Relaxed structures: AlB4P3As2

Hydrostatic pressure was applied to AlB4P3As2. The atoms and the lattice relaxed at each pressure.

AlB4P3As2 (R3m), relaxed in LDA (VASP):
{"group": "R3m", "cell": {"a": 3.362, "c": 42.14}, "sites": [["Al", "3a", 0, 0, 0.0008], ["As", "3a", 0, 0, 0.1497], ["As", "3a", 0, 0, 0.9425], ["B", "3a", 0, 0, 0.1987], ["B", "3a", 0, 0, 0.406], ["B", "3a", 0, 0, 0.5925], ["B", "3a", 0, 0, 0.7999], ["P", "3a", 0, 0, 0.3596], ["P", "3a", 0, 0, 0.5464], ["P", "3a", 0, 0, 0.7538]]}

AlB4P3As2 (R3m), relaxed in revPBE0 (our DFT code):
{"group": "R3m", "cell": {"a": 3.395, "c": 42.48}, "sites": [["Al", "3a", 0, 0, 0.001], ["As", "3a", 0, 0, 0.1496], ["As", "3a", 0, 0, 0.9426], ["B", "3a", 0, 0, 0.1987], ["B", "3a", 0, 0, 0.4059], ["B", "3a", 0, 0, 0.5927], ["B", "3a", 0, 0, 0.7999], ["P", "3a", 0, 0, 0.3593], ["P", "3a", 0, 0, 0.5465], ["P", "3a", 0, 0, 0.7538]]}

AlB4P3As2 (R3m), at 1.5 GPa, relaxed in r2SCAN (our DFT code):
{"group": "R3m", "cell": {"a": 3.381, "c": 42.275}, "sites": [["Al", "3a", 0, 0, 0.0009], ["As", "3a", 0, 0, 0.1497], ["As", "3a", 0, 0, 0.9428], ["B", "3a", 0, 0, 0.1987], ["B", "3a", 0, 0, 0.4058], ["B", "3a", 0, 0, 0.5927], ["B", "3a", 0, 0, 0.7999], ["P", "3a", 0, 0, 0.3592], ["P", "3a", 0, 0, 0.5466], ["P", "3a", 0, 0, 0.7537]]}

AlB4P3As2 (R3m), at 1.5 GPa, relaxed in PBEsol (our DFT code):
{"group": "R3m", "cell": {"a": 3.359, "c": 42.265}, "sites": [["Al", "3a", 0, 0, 0.0005], ["As", "3a", 0, 0, 0.1497], ["As", "3a", 0, 0, 0.9424], ["B", "3a", 0, 0, 0.1987], ["B", "3a", 0, 0, 0.4062], ["B", "3a", 0, 0, 0.5924], ["B", "3a", 0, 0, 0.7999], ["P", "3a", 0, 0, 0.3599], ["P", "3a", 0, 0, 0.5464], ["P", "3a", 0, 0, 0.754]]}

AlB4P3As2 (R3m), at 1.5 GPa, relaxed in LDA (VASP):
{"group": "R3m", "cell": {"a": 3.344, "c": 42.073}, "sites": [["Al", "3a", 0, 0, 0.9995], ["As", "3a", 0, 0, 0.0576], ["As", "3a", 0, 0, 0.8503], ["B", "3a", 0, 0, 0.2001], ["B", "3a", 0, 0, 0.4076], ["B", "3a", 0, 0, 0.5938], ["B", "3a", 0, 0, 0.8013], ["P", "3a", 0, 0, 0.2461], ["P", "3a", 0, 0, 0.4536], ["P", "3a", 0, 0, 0.6402]]}

AlB4P3As2 (R3m), at 1.5 GPa, relaxed in SG4 (VASP):
{"group": "R3m", "cell": {"a": 3.345, "c": 42.232}, "sites": [["Al", "3a", 0, 0, 0.0004], ["As", "3a", 0, 0, 0.1497], ["As", "3a", 0, 0, 0.9423], ["B", "3a", 0, 0, 0.1987], ["B", "3a", 0, 0, 0.4063], ["B", "3a", 0, 0, 0.5922], ["B", "3a", 0, 0, 0.7999], ["P", "3a", 0, 0, 0.3601], ["P", "3a", 0, 0, 0.5463], ["P", "3a", 0, 0, 0.754]]}

AlB4P3As2 (R3m), at 1.5 GPa, relaxed in revPBE0 (our DFT code):
{"group": "R3m", "cell": {"a": 3.381, "c": 42.342}, "sites": [["Al", "3a", 0, 0, 0.9991], ["As", "3a", 0, 0, 0.0574], ["As", "3a", 0, 0, 0.8503], ["B", "3a", 0, 0, 0.2001], ["B", "3a", 0, 0, 0.4073], ["B", "3a", 0, 0, 0.5941], ["B", "3a", 0, 0, 0.8013], ["P", "3a", 0, 0, 0.2462], ["P", "3a", 0, 0, 0.4535], ["P", "3a", 0, 0, 0.6406]]}

AlB4P3As2 (R3m), at 3 GPa, relaxed in r2SCAN (our DFT code):
{"group": "R3m", "cell": {"a": 3.369, "c": 42.142}, "sites": [["Al", "3a", 0, 0, 0.0008], ["As", "3a", 0, 0, 0.1497], ["As", "3a", 0, 0, 0.9428], ["B", "3a", 0, 0, 0.1987], ["B", "3a", 0, 0, 0.4058], ["B", "3a", 0, 0, 0.5927], ["B", "3a", 0, 0, 0.7999], ["P", "3a", 0, 0, 0.3593], ["P", "3a", 0, 0, 0.5466], ["P", "3a", 0, 0, 0.7537]]}

AlB4P3As2 (R3m), at 3 GPa, relaxed in PBEsol (our DFT code):
{"group": "R3m", "cell": {"a": 3.344, "c": 42.16}, "sites": [["Al", "3a", 0, 0, 0.0003], ["As", "3a", 0, 0, 0.1498], ["As", "3a", 0, 0, 0.9424], ["B", "3a", 0, 0, 0.1987], ["B", "3a", 0, 0, 0.4063], ["B", "3a", 0, 0, 0.5923], ["B", "3a", 0, 0, 0.8], ["P", "3a", 0, 0, 0.3599], ["P", "3a", 0, 0, 0.5463], ["P", "3a", 0, 0, 0.754]]}

AlB4P3As2 (R3m), at 3 GPa, relaxed in LDA (VASP):
{"group": "R3m", "cell": {"a": 3.329, "c": 41.977}, "sites": [["Al", "3a", 0, 0, 0.0003], ["As", "3a", 0, 0, 0.1498], ["As", "3a", 0, 0, 0.9424], ["B", "3a", 0, 0, 0.1987], ["B", "3a", 0, 0, 0.4062], ["B", "3a", 0, 0, 0.5923], ["B", "3a", 0, 0, 0.7999], ["P", "3a", 0, 0, 0.36], ["P", "3a", 0, 0, 0.5464], ["P", "3a", 0, 0, 0.754]]}

AlB4P3As2 (R3m), at 3 GPa, relaxed in SG4 (VASP):
{"group": "R3m", "cell": {"a": 3.333, "c": 42.11}, "sites": [["Al", "3a", 0, 0, 0.0003], ["As", "3a", 0, 0, 0.1498], ["As", "3a", 0, 0, 0.9423], ["B", "3a", 0, 0, 0.1987], ["B", "3a", 0, 0, 0.4064], ["B", "3a", 0, 0, 0.5922], ["B", "3a", 0, 0, 0.7999], ["P", "3a", 0, 0, 0.3602], ["P", "3a", 0, 0, 0.5463], ["P", "3a", 0, 0, 0.754]]}

AlB4P3As2 (R3m), at 3 GPa, relaxed in revPBE0 (our DFT code):
{"group": "R3m", "cell": {"a": 3.369, "c": 42.209}, "sites": [["Al", "3a", 0, 0, 0.9992], ["As", "3a", 0, 0, 0.0574], ["As", "3a", 0, 0, 0.8503], ["B", "3a", 0, 0, 0.2001], ["B", "3a", 0, 0, 0.4073], ["B", "3a", 0, 0, 0.5941], ["B", "3a", 0, 0, 0.8013], ["P", "3a", 0, 0, 0.2462], ["P", "3a", 0, 0, 0.4535], ["P", "3a", 0, 0, 0.6406]]}

AlB4P3As2 (R3m), at 6 GPa, relaxed in r2SCAN (our DFT code):
{"group": "R3m", "cell": {"a": 3.345, "c": 41.893}, "sites": [["Al", "3a", 0, 0, 0.9994], ["As", "3a", 0, 0, 0.0572], ["As", "3a", 0, 0, 0.8503], ["B", "3a", 0, 0, 0.2001], ["B", "3a", 0, 0, 0.4073], ["B", "3a", 0, 0, 0.5941], ["B", "3a", 0, 0, 0.8012], ["P", "3a", 0, 0, 0.2463], ["P", "3a", 0, 0, 0.4535], ["P", "3a", 0, 0, 0.6407]]}

AlB4P3As2 (R3m), at 6 GPa, relaxed in PBEsol (our DFT code):
{"group": "R3m", "cell": {"a": 3.319, "c": 41.925}, "sites": [["Al", "3a", 0, 0, 0.9999], ["As", "3a", 0, 0, 0.0577], ["As", "3a", 0, 0, 0.8502], ["B", "3a", 0, 0, 0.2], ["B", "3a", 0, 0, 0.4077], ["B", "3a", 0, 0, 0.5937], ["B", "3a", 0, 0, 0.8013], ["P", "3a", 0, 0, 0.246], ["P", "3a", 0, 0, 0.4537], ["P", "3a", 0, 0, 0.64]]}

AlB4P3As2 (R3m), at 6 GPa, relaxed in LDA (VASP):
{"group": "R3m", "cell": {"a": 3.306, "c": 41.739}, "sites": [["Al", "3a", 0, 0, 0.9998], ["As", "3a", 0, 0, 0.0576], ["As", "3a", 0, 0, 0.8502], ["B", "3a", 0, 0, 0.2], ["B", "3a", 0, 0, 0.4077], ["B", "3a", 0, 0, 0.5937], ["B", "3a", 0, 0, 0.8013], ["P", "3a", 0, 0, 0.246], ["P", "3a", 0, 0, 0.4537], ["P", "3a", 0, 0, 0.64]]}

AlB4P3As2 (R3m), at 6 GPa, relaxed in SG4 (VASP):
{"group": "R3m", "cell": {"a": 3.309, "c": 41.874}, "sites": [["Al", "3a", 0, 0, 0.9999], ["As", "3a", 0, 0, 0.0577], ["As", "3a", 0, 0, 0.8502], ["B", "3a", 0, 0, 0.2001], ["B", "3a", 0, 0, 0.4078], ["B", "3a", 0, 0, 0.5936], ["B", "3a", 0, 0, 0.8013], ["P", "3a", 0, 0, 0.246], ["P", "3a", 0, 0, 0.4537], ["P", "3a", 0, 0, 0.6398]]}

AlB4P3As2 (R3m), at 6 GPa, relaxed in revPBE0 (our DFT code):
{"group": "R3m", "cell": {"a": 3.345, "c": 41.961}, "sites": [["Al", "3a", 0, 0, 0.0006], ["As", "3a", 0, 0, 0.1497], ["As", "3a", 0, 0, 0.9426], ["B", "3a", 0, 0, 0.1987], ["B", "3a", 0, 0, 0.406], ["B", "3a", 0, 0, 0.5926], ["B", "3a", 0, 0, 0.7999], ["P", "3a", 0, 0, 0.3595], ["P", "3a", 0, 0, 0.5465], ["P", "3a", 0, 0, 0.7538]]}
